Relaxed structures: KNbO3

In KNbO3, a fraction x of the Nb atoms was replaced by Ta. Every composition used one cell of 10 atoms with 2 of these sites, and the atoms and the lattice relaxed.

KTaO3 (R3m), relaxed in PBEsol (SIESTA):
{"group": "R3m", "cell": {"a": 5.633, "c": 6.899}, "sites": [["K", "3a", 0, 0, 0.0215], ["O", "9b", 0, 0.5, 0.021], ["Ta", "3a", 0, 0, 0.5219]]}
